Relaxed structures: Cd3SSe2

The amount of Sb in Cd3SSe2 was varied, by putting it in place of one Se atom (site 4 of 4) in cells of 36 and 12 atoms. In each cell the atoms and the lattice relaxed.

Sb substituting for Se (site 4 of 4) in Cd3SSe2 (P3m1), 8.33% Sb, relaxed in r2SCAN (VASP):
{"group": "P31m", "cell": {"a": 7.415, "c": 21.193}, "sites": [["Cd", "1a", 0, 0, 0.3375], ["Cd", "1a", 0, 0, 0.6581], ["Cd", "1a", 0, 0, 0.9931], ["Cd", "2b", "1/3", "2/3", 0.3339], ["Cd", "2b", "1/3", "2/3", 0.6626], ["Cd", "2b", "1/3", "2/3", 0.998], ["Cd", "3c", 0, 0.6596, 0.8403], ["Cd", "3c", 0, 0.663, 0.5045], ["Cd", "3c", 0, 0.6697, 0.1658], ["S", "3c", 0, 0.6615, 0.6247], ["S", "3c", 0, 0.6626, 0.9606], ["Sb", "1a", 0, 0, 0.7879], ["Se", "1a", 0, 0, 0.1194], ["Se", "1a", 0, 0, 0.4627], ["Se", "2b", "1/3", "2/3", 0.1232], ["Se", "2b", "1/3", "2/3", 0.4592], ["Se", "2b", "1/3", "2/3", 0.791], ["Se", "3c", 0, 0.6689, 0.2911]]}

Sb substituting for Se (site 4 of 4) in Cd3SSe2 (P3m1), 8.33% Sb, relaxed in PBEsol (GPAW):
{"group": "P31m", "cell": {"a": 7.328, "c": 20.974}, "sites": [["Cd", "1a", 0, 0, 0.0074], ["Cd", "1a", 0, 0, 0.3418], ["Cd", "1a", 0, 0, 0.6622], ["Cd", "2b", "1/3", "2/3", 0.0022], ["Cd", "2b", "1/3", "2/3", 0.3373], ["Cd", "2b", "1/3", "2/3", 0.666], ["Cd", "3c", 0, 0.3301, 0.8342], ["Cd", "3c", 0, 0.3371, 0.4952], ["Cd", "3c", 0, 0.3406, 0.1596], ["S", "3c", 0, 0.3374, 0.0396], ["S", "3c", 0, 0.3381, 0.3751], ["Sb", "1a", 0, 0, 0.2121], ["Se", "1a", 0, 0, 0.5372], ["Se", "1a", 0, 0, 0.881], ["Se", "2b", "1/3", "2/3", 0.2092], ["Se", "2b", "1/3", "2/3", 0.5408], ["Se", "2b", "1/3", "2/3", 0.877], ["Se", "3c", 0, 0.3309, 0.709]]}

Sb substituting for Se (site 4 of 4) in Cd3SSe2 (P3m1), 25% Sb, relaxed in r2SCAN (VASP):
12
Lattice="2.1278 -3.6855 0 2.1278 3.6855 0 0 0 21.7317" pbc="T T T"
Cd 2.128 1.229 0.052
Se 2.128 1.229 2.702
Cd 0 0 3.665
Se 0 0 6.309
Cd 2.128 1.229 7.273
Se 2.128 1.229 9.916
Cd 0 0 10.881
S 0 0 13.418
Cd 2.128 1.229 14.243
Sb 2.128 1.229 17.078
Cd 0 0 18.465
S 0 0 20.994

Sb substituting for Se (site 4 of 4) in Cd3SSe2 (P3m1), 25% Sb, relaxed in PBEsol (GPAW):
12
Lattice="2.1019 -3.6406 0 2.1019 3.6406 0 0 0 21.5156" pbc="T T T"
Cd 2.102 1.214 0.046
Se 2.102 1.214 2.671
Cd 0 0 3.629
Se 0 0 6.245
Cd 2.102 1.214 7.204
Se 2.102 1.214 9.818
Cd 0 0 10.78
S 0 0 13.289
Cd 2.102 1.214 14.103
Sb 2.102 1.214 16.902
Cd 0 0 18.284
S 0 0 20.781
